CsRbSe (P4/nmm)

CsRbSe was derived from Rb2S (Fm-3m) by replacing S by Se, then making a 1 + 1 superlattice of Rb and Cs (001) planes.

Method
PBEsol: plane-wave DFT (VASP), gave the structure
G0W0@PBE: many-body GW (VASP), at the PBEsol geometry
PET-OMat-S: machine-learned potential, relaxed for itself
r2SCAN: meta-GGA DFT (GPAW), relaxed for itself

Computing times, on virtual CPUs of a shared server
Method | k-points | One run
PBEsol (VASP) | 5×5×3 | not given
r2SCAN (GPAW) | 5×5×3 | 1.7 min on 2 CPUs
HSE06 (PySCF) | 3×3×2 | not given
G0W0@PBE (VASP) | 2×2×2 | not given
PET-OMat-S | n/a | under 1 s on 1 CPU
One run is the wall time to compute the 6-atom cell from scratch, at fixed geometry with those k-points, plus any analysis of its bands, orbitals and charges, which differs between methods.

The G0W0@PBE gap is rough, as its k-mesh is coarse.

Structure
The crystal is tetragonal (P4/nmm). Its primitive cell in fractional coordinates:
a, b, c = 5.745, 5.745, 8.135 Å; α, β, γ = 90°, 90°, 90°
Se 0 0 0.9877
Se 0.5 0.5 0.5123
Cs 0 0.5 0.25
Cs 0.5 0 0.25
Rb 0.5 0 0.75
Rb 0 0.5 0.75

Stability
At 0 K, PBEsol finds no imaginary vibration at the zone centre.

Properties
Property | Method and value
Band gap (eV) | PBEsol gives 1.82, G0W0@PBE gives 3.28, r2SCAN gives 2.18
Formation energy (eV/atom) | PBEsol gives −1.074, PET-OMat-S gives −1.072, r2SCAN gives −1.273
Volume per atom (Å³) | PBEsol gives 44.74, PET-OMat-S gives 47.99, r2SCAN gives 46.73
Bulk modulus (GPa) | PET-OMat-S gives 13
Harmonic-mean electron mass (m_e) | PBEsol gives 0.320, r2SCAN gives 0.342
Shear modulus (GPa) | PET-OMat-S gives 6
Debye temperature from elasticity (K) | PET-OMat-S gives 117

In PBEsol the gap is nearly direct in this ordered cell; the valence edge is mainly Se p; the conduction edge is mainly Se s, Cs s and Rb s. Local-orbital revPBE+D3(BJ) in the program PySCF disagrees on the harmonic-mean electron mass, giving 0.466 m_e.